Relaxed structures: Ga3AlAs4

In Ga3AlAs4, every As atom was replaced by P or Sb. Each began in the structure of Ga3AlAs4, and the atoms and the lattice relaxed within its symmetry.

Ga3AlAs4 (Amm2), relaxed in r2SCAN (our DFT code):
{"group": "Amm2", "cell": {"a": 4.011, "b": 8.02, "c": 11.334}, "sites": [["Al", "2b", 0.5, 0, 0.4996], ["As", "2a", 0, 0, 0.3753], ["As", "2a", 0, 0, 0.8751], ["As", "4e", 0.5, 0.2497, 0.6249], ["Ga", "2b", 0.5, 0, 0.0003], ["Ga", "4d", 0, 0.2497, 0.25]]}

Ga3AlAs4 (Amm2), relaxed in PBEsol (our DFT code):
{"group": "Amm2", "cell": {"a": 4.007, "b": 8.011, "c": 11.318}, "sites": [["Al", "2b", 0.5, 0, 0.4997], ["As", "2a", 0, 0, 0.375], ["As", "2a", 0, 0, 0.8751], ["As", "4e", 0.5, 0.2499, 0.625], ["Ga", "2b", 0.5, 0, 0.0003], ["Ga", "4d", 0, 0.2497, 0.25]]}

Ga3AlAs4 (Amm2), relaxed in SOGGA11 (VASP):
{"group": "Amm2", "cell": {"a": 4.013, "b": 8.027, "c": 11.331}, "sites": [["Al", "2b", 0.5, 0, 0.5023], ["As", "2a", 0, 0, 0.3786], ["As", "2a", 0, 0, 0.8724], ["As", "4e", 0.5, 0.2484, 0.1246], ["Ga", "2b", 0.5, 0, 0.9974], ["Ga", "4d", 0, 0.2467, 0.25]]}

Ga3AlP4 (Amm2), relaxed in r2SCAN (our DFT code):
{"group": "Amm2", "cell": {"a": 3.861, "b": 7.721, "c": 10.914}, "sites": [["Al", "2b", 0.5, 0, 0.4997], ["Ga", "2b", 0.5, 0, 0.0002], ["Ga", "4d", 0, 0.2498, 0.25], ["P", "2a", 0, 0, 0.375], ["P", "2a", 0, 0, 0.8751], ["P", "4e", 0.5, 0.2499, 0.625]]}

Ga3AlP4 (Amm2), relaxed in SOGGA11 (VASP):
{"group": "Amm2", "cell": {"a": 3.868, "b": 7.726, "c": 10.906}, "sites": [["Al", "2b", 0.5, 0, 0.4951], ["Ga", "2b", 0.5, 0, 0.005], ["Ga", "4d", 0, 0.2451, 0.7499], ["P", "2a", 0, 0, 0.3716], ["P", "2a", 0, 0, 0.8794], ["P", "4e", 0.5, 0.2447, 0.6246]]}

Ga3AlP4 (Amm2), relaxed in LDA (CP2K):
{"group": "Amm2", "cell": {"a": 3.827, "b": 7.652, "c": 10.814}, "sites": [["Al", "2b", 0.5, 0, 0.4997], ["Ga", "2b", 0.5, 0, 0.0002], ["Ga", "4d", 0, 0.2499, 0.25], ["P", "2a", 0, 0, 0.3751], ["P", "2a", 0, 0, 0.8751], ["P", "4e", 0.5, 0.2498, 0.625]]}

Ga3AlSb4 (Amm2), relaxed in r2SCAN (our DFT code):
{"group": "Amm2", "cell": {"a": 4.346, "b": 8.692, "c": 12.281}, "sites": [["Al", "2b", 0.5, 0, 0.4998], ["Ga", "2b", 0.5, 0, 0.0002], ["Ga", "4d", 0, 0.2498, 0.25], ["Sb", "2a", 0, 0, 0.3744], ["Sb", "2a", 0, 0, 0.875], ["Sb", "4e", 0.5, 0.2494, 0.1253]]}

Ga3AlSb4 (Amm2), relaxed in SOGGA11 (VASP):
{"group": "Amm2", "cell": {"a": 4.351, "b": 8.702, "c": 12.281}, "sites": [["Al", "2b", 0.5, 0, 0.4957], ["Ga", "2b", 0.5, 0, 0.0044], ["Ga", "4d", 0, 0.2456, 0.75], ["Sb", "2a", 0, 0, 0.3706], ["Sb", "2a", 0, 0, 0.879], ["Sb", "4e", 0.5, 0.2463, 0.6252]]}

Ga3AlP4 (Amm2), held on the lattice of Ga3AlAs4, relaxed in r2SCAN (our DFT code):
{"group": "Amm2", "cell": {"a": 4.011, "b": 8.02, "c": 11.334}, "sites": [["Al", "2b", 0.5, 0, 0.4997], ["Ga", "2b", 0.5, 0, 0.0002], ["Ga", "4d", 0, 0.2497, 0.25], ["P", "2a", 0, 0, 0.3754], ["P", "2a", 0, 0, 0.875], ["P", "4e", 0.5, 0.2496, 0.6248]]}

Ga3AlP4 (Amm2), held on the lattice of Ga3AlAs4, relaxed in PBEsol (our DFT code):
{"group": "Amm2", "cell": {"a": 4.006, "b": 8.011, "c": 11.318}, "sites": [["Al", "2b", 0.5, 0, 0.4997], ["Ga", "2b", 0.5, 0, 0.0002], ["Ga", "4d", 0, 0.2498, 0.25], ["P", "2a", 0, 0, 0.3751], ["P", "2a", 0, 0, 0.875], ["P", "4e", 0.5, 0.2499, 0.6249]]}

Ga3AlP4 (Amm2), held on the lattice of Ga3AlAs4, relaxed in SOGGA11 (VASP):
{"group": "Amm2", "cell": {"a": 4.013, "b": 8.024, "c": 11.33}, "sites": [["Al", "2b", 0.5, 0, 0.5026], ["Ga", "2b", 0.5, 0, 0.9971], ["Ga", "4d", 0, 0.2464, 0.25], ["P", "2a", 0, 0, 0.379], ["P", "2a", 0, 0, 0.8724], ["P", "4e", 0.5, 0.2486, 0.1244]]}

Ga3AlP4 (Amm2), held on the lattice of Ga3AlAs4, relaxed in LDA (CP2K):
{"group": "Amm2", "cell": {"a": 3.979, "b": 7.956, "c": 11.24}, "sites": [["Al", "2b", 0.5, 0, 0.4997], ["Ga", "2b", 0.5, 0, 0.0003], ["Ga", "4d", 0, 0.2497, 0.25], ["P", "2a", 0, 0, 0.3753], ["P", "2a", 0, 0, 0.875], ["P", "4e", 0.5, 0.2498, 0.6249]]}
